Computed properties of ReSn3S2Se6 (P3m1)

This crystal was built from TaSn3S2Se6 (P3m1; itself made from SnSe2 by substitution) by replacing Ta by Nb, then replacing Nb by Re.

The geometry is from r2SCAN+rVV10 (VASP, 450 eV cutoff) under symmetry constraints. Single-point runs followed with the hybrid HSE06 (VASP). Values from rev-vdW-DF2 (VASP) follow a separate relaxation.

Computing times, on virtual CPUs of a shared Intel Xeon server
Method | k-points | One run
r2SCAN+rVV10 (VASP) | 11×11×2 | 4.4 min on 16 CPUs
rev-vdW-DF2 (VASP) | 11×11×2 | 2 min on 8 CPUs
r2SCAN-L (VASP) | 11×11×2 | 5.1 min on 2 CPUs
HSE06 (VASP) | 10×10×2 | 39 min on 16 CPUs
One run is the wall time to compute the 12-atom cell from scratch, at fixed geometry with those k-points, plus any analysis of its bands, orbitals and charges, which differs between methods. HSE06 (VASP) takes its exact exchange from every second k-point along each axis.

A machine-learned potential finds that this structure, once disturbed, distorts and gains at least 40 meV per atom. The formation energy's elemental references include the S8 molecule. HSE06 tends to make a metal's bands too wide and its moments too large, so a GGA is often nearer to measurement. The density of states is a broadened average over interpolated bands, and can be 20% or more from the value at the Fermi level itself. A review of the runs doubts the density of states, as the average over energy may be far from the value at the Fermi level itself, and can even change the other way.

The crystal is trigonal (P3m1). Its primitive cell in extended XYZ format, in Å:
12
Lattice="3.7378 0 0 -1.8689 3.2371 0 0 0 24.1126" pbc="T T T"
S 0 2.158 7.197
S 0 2.158 19.614
Se 1.869 1.079 4.778
Se 0 2.158 1.765
Se 1.869 1.079 10.196
Se 1.869 1.079 16.564
Se 0 2.158 13.412
Se 1.869 1.079 22.664
Sn 0 0 0.157
Sn 0 0 11.804
Sn 0 0 18.166
Re 0 0 6.303

Property | Method and value
Formation energy (eV/atom) | r2SCAN+rVV10 gives −0.332, rev-vdW-DF2 gives −0.256
Volume per atom (Å³) | r2SCAN+rVV10 gives 24.31, rev-vdW-DF2 gives 24.14
Density of states within 0.4 eV of E_F (states/eV per atom) | r2SCAN+rVV10 gives 0.28, HSE06 gives 0.18, rev-vdW-DF2 gives 0.36

It has no band gap in r2SCAN+rVV10, and the states at the Fermi level are mainly Re d. It has none in HSE06 either.